Computed properties of Ca2Ge3 (C2/m)

This crystal was modelled from Mg2C3 (C2/m) by replacing Mg by Ca, then replacing C by Ge.

How was it computed?
We optimised the atoms and lattice with plane-wave r2SCAN in our DFT code, keeping the symmetry. For comparison we relaxed it with PBEsol (our DFT code) and the machine-learned potential PET-OMat-S.

Computing times, on virtual CPUs of a shared AMD EPYC server
Method | k-points | One run
r2SCAN (our DFT code) | 9×9×7 | 80 s on 1 CPU
r2SCAN (GPAW) | 9×9×7 | not given
PBEsol (our DFT code) | 9×9×7 | 48 s on 1 CPU
MS-B86bl (VASP) | 9×9×7 | not given
r2SCAN+rVV10 (our DFT code) | 9×9×7 | 58 s on 1 CPU
PET-OMat-S | n/a | under 1 s on 1 CPU
One run is the wall time to compute the 5-atom cell from scratch, at fixed geometry with those k-points, plus any analysis of its bands, orbitals and charges, which differs between methods.

An atom moved by 1.1 Å as the cell relaxed, so its bonds may not be those that it was built with. The cell's proportions changed by 81% as it relaxed. A machine-learned potential finds that this structure, once disturbed, distorts and gains at least 136 meV per atom. The density of states is a broadened average over interpolated bands, and can be 20% or more from the value at the Fermi level itself.

What does the calculation predict?
Method | Formation energy (eV/atom) | Volume per atom (Å³) | Density of states at E_F (states/eV per atom) | Highest phonon at Γ (cm⁻¹)
r2SCAN | −0.338 | 24.49 | 0.49 | n/a
PBEsol | −0.348 | 23.62 | 0.56 | 209
PET-OMat-S | −0.321 | 24.83 | n/a | 214

It has no band gap in r2SCAN, and the states at the Fermi level are mainly Ge p.

What is known of its stability?
At 0 K, PBEsol finds it unstable, with imaginary vibration at the zone centre (down to 75i cm⁻¹).

Where are the atoms?
The crystal is monoclinic (C2/m). Its primitive cell in POSCAR format:
Ca2Ge3
1.0
2.9161 -2.9686 -0.792
2.9161 2.9686 -0.792
-3.2281 0 7.9501
Ge Ca
3 2
Direct
0 0 0
0.2459 0.2459 0.3654
0.7541 0.7541 0.6346
0.3406 0.3406 0.7497
0.6594 0.6594 0.2503